Mn5Os (Amm2)

This crystal was modelled from Mn5Fe (Amm2) by replacing Fe by Os.

How was it computed?
We optimised the atoms and lattice with plane-wave r2SCAN in our DFT code, keeping the symmetry. For comparison we relaxed it with the hybrid HSE06 (our DFT code) and PBEsol (our DFT code).

Computing times, on virtual CPUs of a shared AMD EPYC server
Method | k-points | One run
r2SCAN (our DFT code) | 16×10×16 | 4.5 min on 1 CPU
r2SCAN (VASP) | 16×10×16 | not given
PBEsol (our DFT code) | 16×10×16 | 83 s on 2 CPUs
TM (VASP) | 16×10×16 | not given
r2SCAN+rVV10 (our DFT code) | 16×10×16 | 2.4 min on 1 CPU
HSE06 (our DFT code) | 13×8×13 | 74 s on 12 CPUs
One run is the wall time to compute the 6-atom cell from scratch, at fixed geometry with those k-points, plus any analysis of its bands, orbitals and charges, which differs between methods.

The properties listed below are for a state with no moment on Mn. The formation energy's elemental references include antiferromagnetic fcc Mn. HSE06 tends to make a metal's bands too wide and its moments too large, so a GGA is often nearer to measurement. The density of states is a broadened average over interpolated bands, and can be 20% or more from the value at the Fermi level itself. The k-mesh alone can make changes of about 3% in the density of states, so its trend here is hardly resolved. A review of the runs doubts the formation energy from r2SCAN (our DFT code) and TM (VASP), as a missing or small moment may come from starting with too little spin, or none. A review of the runs doubts the formation energy, as the reference from which the result counts may be unsound.

Where are the atoms?
data_Mn5Os
_symmetry_space_group_name_H-M 'Amm2'
_symmetry_Int_Tables_number 38
_cell_length_a 4.029
_cell_length_b 2.553
_cell_length_c 12.967
_cell_angle_alpha 90
_cell_angle_beta 90
_cell_angle_gamma 90
loop_
_atom_site_label
_atom_site_fract_x
_atom_site_fract_y
_atom_site_fract_z
Mn1 0 0 0.0026
Mn2 0 0 0.6638
Mn3 0 0 0.3407
Mn4 0.5 0 0.8927
Mn5 0.5 0 0.5485
Os1 0.5 0 0.2221

What is known of its stability?
At 0 K, the machine-learned potential MACE-MPA-0 finds no imaginary vibration in a supercell of 48 atoms. In r2SCAN it is unstable against its elements.

What does the calculation predict?
Method | Formation energy (eV/atom) | Volume per atom (Å³) | Density of states at E_F (states/eV per atom)
r2SCAN | 0.419 | 11.12 | 1.16
HSE06 | n/a | 10.91 | 0.71
PBEsol | −0.024 | 11.02 | 1.20

It has no band gap in r2SCAN, and the states at the Fermi level are mainly Mn d. It has none in HSE06 either. The hybrid HISS in our DFT code has no result, as it relaxes the crystal to another structure.